Relaxed structures: WGeSi

Biaxial strain was applied to WGeSi in the (001) plane. Positive strain is tensile. The atoms and the rest of the lattice relaxed, so that the only stress is the imposed one.

WGeSi (I4mm), +0.5% biaxial strain in the (001) plane, relaxed in PBE (Quantum ESPRESSO):
{"group": "I4mm", "cell": {"a": 3.302, "c": 8.065}, "sites": [["Ge", "2a", 0, 0, 0.3346], ["Si", "2a", 0, 0, 0.6619], ["W", "2a", 0, 0, 0.0035]]}

WGeSi (I4mm), +1% biaxial strain in the (001) plane, relaxed in PBE (Quantum ESPRESSO):
{"group": "I4mm", "cell": {"a": 3.318, "c": 8.049}, "sites": [["Ge", "2a", 0, 0, 0.3347], ["Si", "2a", 0, 0, 0.6619], ["W", "2a", 0, 0, 0.0034]]}
